Relaxed structures: Au2AgZn

In Au2AgZn, every Zn atom was replaced by Al, Cu or In. Each began in the structure of Au2AgZn, and the atoms and the lattice relaxed within its symmetry.

Au2AgZn (Cmmm), relaxed in LDA (VASP):
{"group": "Cmmm", "cell": {"a": 5.606, "b": 7.562, "c": 2.975}, "sites": [["Ag", "2a", 0, 0, 0], ["Au", "4f", 0.25, 0.25, 0.5], ["Zn", "2b", 0, 0.5, 0]]}

Au2AgZn (Cmmm), relaxed in r2SCAN (our DFT code):
{"group": "Cmmm", "cell": {"a": 5.698, "b": 7.749, "c": 3.017}, "sites": [["Ag", "2a", 0, 0, 0], ["Au", "4f", 0.25, 0.25, 0.5], ["Zn", "2b", 0, 0.5, 0]]}

Au2AgZn (Cmmm), relaxed in SCAN+rVV10 (VASP):
{"group": "Cmmm", "cell": {"a": 5.626, "b": 7.593, "c": 3.017}, "sites": [["Ag", "2a", 0, 0, 0], ["Au", "4f", 0.25, 0.25, 0.5], ["Zn", "2b", 0, 0.5, 0]]}

Au2AgZn (Cmmm), relaxed in HSE06 (our DFT code):
{"group": "Cmmm", "cell": {"a": 5.735, "b": 8.063, "c": 2.911}, "sites": [["Ag", "2a", 0, 0, 0], ["Au", "4f", 0.25, 0.25, 0.5], ["Zn", "2b", 0, 0.5, 0]]}

Au2AgZn (Cmmm), relaxed in HSE03+SOC (our DFT code):
{"group": "Cmmm", "cell": {"a": 5.72, "b": 8.049, "c": 2.909}, "sites": [["Ag", "2a", 0, 0, 0], ["Au", "4f", 0.25, 0.25, 0.5], ["Zn", "2b", 0, 0.5, 0]]}

Au2AgAl (Cmmm), unstable to distortion according to a learned potential, relaxed in LDA (VASP):
{"group": "Cmmm", "cell": {"a": 5.773, "b": 7.147, "c": 3.113}, "sites": [["Ag", "2a", 0, 0, 0], ["Al", "2b", 0, 0.5, 0], ["Au", "4f", 0.25, 0.25, 0.5]]}

Au2AgAl (Cmmm), unstable to distortion according to a learned potential, relaxed in r2SCAN (our DFT code):
{"group": "Cmmm", "cell": {"a": 5.983, "b": 7.127, "c": 3.149}, "sites": [["Ag", "2a", 0, 0, 0], ["Al", "2b", 0, 0.5, 0], ["Au", "4f", 0.25, 0.25, 0.5]]}

Au2AgAl (Cmmm), unstable to distortion according to a learned potential, relaxed in HSE03+SOC (our DFT code):
{"group": "Cmmm", "cell": {"a": 5.98, "b": 7.222, "c": 3.112}, "sites": [["Ag", "2a", 0, 0, 0], ["Al", "2b", 0, 0.5, 0], ["Au", "4f", 0.25, 0.25, 0.5]]}

Au2AgCu (Cmmm), relaxed in LDA (VASP):
{"group": "Cmmm", "cell": {"a": 5.549, "b": 7.749, "c": 2.826}, "sites": [["Ag", "2a", 0, 0, 0], ["Au", "4f", 0.25, 0.25, 0.5], ["Cu", "2b", 0, 0.5, 0]]}

Au2AgCu (Cmmm), relaxed in r2SCAN (our DFT code):
{"group": "Cmmm", "cell": {"a": 5.653, "b": 7.865, "c": 2.89}, "sites": [["Ag", "2a", 0, 0, 0], ["Au", "4f", 0.25, 0.25, 0.5], ["Cu", "2b", 0, 0.5, 0]]}

Au2AgCu (Cmmm), relaxed in HSE06 (our DFT code):
{"group": "Cmmm", "cell": {"a": 5.639, "b": 7.957, "c": 2.906}, "sites": [["Ag", "2a", 0, 0, 0], ["Au", "4f", 0.25, 0.25, 0.5], ["Cu", "2b", 0, 0.5, 0]]}

Au2AgCu (Cmmm), relaxed in HSE03+SOC (our DFT code):
{"group": "Cmmm", "cell": {"a": 5.628, "b": 7.996, "c": 2.88}, "sites": [["Ag", "2a", 0, 0, 0], ["Au", "4f", 0.25, 0.25, 0.5], ["Cu", "2b", 0, 0.5, 0]]}

Au2AgIn (P4/mmm), relaxed in PBEsol (our DFT code):
{"group": "P4/mmm", "cell": {"a": 4.325, "c": 3.826}, "sites": [["Ag", "1a", 0, 0, 0], ["Au", "2e", 0, 0.5, 0.5], ["In", "1c", 0.5, 0.5, 0]]}

Au2AgIn (started in P4/mmm), relaxed in LDA (VASP):
{"group": "Cmmm", "cell": {"a": 6.037, "b": 6.039, "c": 3.819}, "sites": [["Ag", "2a", 0, 0, 0], ["Au", "4f", 0.25, 0.25, 0.5], ["In", "2b", 0, 0.5, 0]]}

Au2AgIn (P4/mmm), relaxed in SCAN+rVV10 (VASP):
{"group": "P4/mmm", "cell": {"a": 4.363, "c": 3.749}, "sites": [["Ag", "1a", 0, 0, 0], ["Au", "2e", 0, 0.5, 0.5], ["In", "1c", 0.5, 0.5, 0]]}

Au2AgIn (started in P4/mmm), relaxed in HSE06 (our DFT code):
{"group": "Cmmm", "cell": {"a": 6.059, "b": 6.064, "c": 4.028}, "sites": [["Ag", "2a", 0, 0, 0], ["Au", "4f", 0.25, 0.25, 0.5], ["In", "2b", 0, 0.5, 0]]}

Au2AgAl (Cmmm), held on the lattice of Au2AgZn, relaxed in PBEsol (our DFT code):
{"group": "Cmmm", "cell": {"a": 5.643, "b": 7.691, "c": 2.986}, "sites": [["Ag", "2a", 0, 0, 0], ["Al", "2b", 0, 0.5, 0], ["Au", "4f", 0.25, 0.25, 0.5]]}

Au2AgAl (Cmmm), held on the lattice of Au2AgZn, relaxed in LDA (VASP):
{"group": "Cmmm", "cell": {"a": 5.606, "b": 7.563, "c": 2.975}, "sites": [["Ag", "2a", 0, 0, 0], ["Al", "2b", 0, 0.5, 0], ["Au", "4f", 0.25, 0.25, 0.5]]}

Au2AgAl (Cmmm), held on the lattice of Au2AgZn, relaxed in r2SCAN (our DFT code):
{"group": "Cmmm", "cell": {"a": 5.698, "b": 7.747, "c": 3.018}, "sites": [["Ag", "2a", 0, 0, 0], ["Al", "2b", 0, 0.5, 0], ["Au", "4f", 0.25, 0.25, 0.5]]}

Au2AgAl (Cmmm), held on the lattice of Au2AgZn, relaxed in HSE06 (our DFT code):
{"group": "Cmmm", "cell": {"a": 5.738, "b": 8.06, "c": 2.911}, "sites": [["Ag", "2a", 0, 0, 0], ["Al", "2b", 0, 0.5, 0], ["Au", "4f", 0.25, 0.25, 0.5]]}

Au2AgAl (Cmmm), held on the lattice of Au2AgZn, relaxed in HSE03+SOC (our DFT code):
{"group": "Cmmm", "cell": {"a": 5.722, "b": 8.043, "c": 2.91}, "sites": [["Ag", "2a", 0, 0, 0], ["Al", "2b", 0, 0.5, 0], ["Au", "4f", 0.25, 0.25, 0.5]]}
